Crystal record: MgGa5O8 (F-43m)

The starting structure is a calculated one from the Alexandria database (agm006117479).

How was it computed?
VASP relaxed the cell in r2SCAN, with PBE PAW potentials (O, Mg, Ga_d), a 520 eV cutoff, Gaussian smearing of 0.1 eV. A copy was also relaxed with the machine-learned potential MACE-MPA-0.

Computing times, on virtual CPUs of a shared Intel Xeon server
Method | k-points | One run
r2SCAN (VASP) | 6×6×6 | not given
MS2 (GPAW) | 6×6×6 | 3 min on 6 CPUs
OFR2 (VASP) | 6×6×6 | not given
HSE06 (VASP) | 6×6×6 | not given
MACE-MPA-0 | n/a | under 1 s on 1 CPU
One run is the wall time to compute the 14-atom cell from scratch, at fixed geometry with those k-points, plus any analysis of its bands, orbitals and charges, which differs between methods. HSE06 (VASP) takes its exact exchange from every second k-point along each axis.

The density of states is a broadened average over interpolated bands, and can be 20% or more from the value at the Fermi level itself.

Where are the atoms?
The crystal is cubic, F-43m (No. 216), with a = 8.431 Å. Its sites are O 16e (0.114, 0.114, 0.386), 16e (0.136, 0.136, 0.864); Mg 4a (0, 0, 0); Ga 4c (1/4, 1/4, 1/4), 16e (0.126, 0.126, 0.626).

What does the calculation predict?
Property | Method and value
Formation energy (eV/atom) | r2SCAN gives −2.112, MACE-MPA-0 gives −2.062
Bulk modulus (GPa) | MACE-MPA-0 gives 141
Density of states within 0.4 eV of E_F (states/eV per atom) | r2SCAN gives 0.08

What is known of its stability?
At 0 K, MACE-MPA-0 finds no imaginary vibration at the zone centre.